Relaxed structures: Pr3CdC

In Pr3CdC, every Cd atom was replaced by Zn, Ga or In. Each began in the structure of Pr3CdC, and the atoms and the lattice relaxed within its symmetry.

Pr3InC (Pm-3m), spin-polarized, relaxed in PBE:
{"group": "Pm-3m", "cell": {"a": 5.046}, "sites": [["C", "1b", 0.5, 0.5, 0.5], ["In", "1a", 0, 0, 0], ["Pr", "3c", 0, 0.5, 0.5]]}

Pr3ZnC (Pm-3m), held on the lattice of Pr3CdC, spin-polarized, relaxed in PBE:
{"group": "Pm-3m", "cell": {"a": 5.049}, "sites": [["C", "1b", 0.5, 0.5, 0.5], ["Pr", "3c", 0, 0.5, 0.5], ["Zn", "1a", 0, 0, 0]]}
